Relaxed structures: Ga2AlP3

In Ga2AlP3, every Al atom was replaced by In or Sb. Each began in the structure of Ga2AlP3, and the atoms and the lattice relaxed within its symmetry.

Ga2InP3 (I-4m2), relaxed in PBEsol (VASP):
{"group": "I-4m2", "cell": {"a": 3.937, "c": 16.842}, "sites": [["Ga", "4e", 0, 0, 0.3291], ["In", "2a", 0, 0, 0], ["P", "2c", 0, 0.5, 0.25], ["P", "4f", 0, 0.5, 0.5928]]}

Ga2SbP3 (I-4m2), unstable to distortion according to a learned potential, relaxed in PBEsol (VASP):
{"group": "I-4m2", "cell": {"a": 3.888, "c": 18.225}, "sites": [["Ga", "4e", 0, 0, 0.3236], ["P", "2c", 0, 0.5, 0.25], ["P", "4f", 0, 0.5, 0.603], ["Sb", "2a", 0, 0, 0]]}

Ga2SbP3 (I-4m2), held on the lattice of Ga2AlP3, relaxed in PBEsol (VASP):
{"group": "I-4m2", "cell": {"a": 3.856, "c": 16.318}, "sites": [["Ga", "4e", 0, 0, 0.3235], ["P", "2c", 0, 0.5, 0.25], ["P", "4f", 0, 0.5, 0.6029], ["Sb", "2a", 0, 0, 0]]}
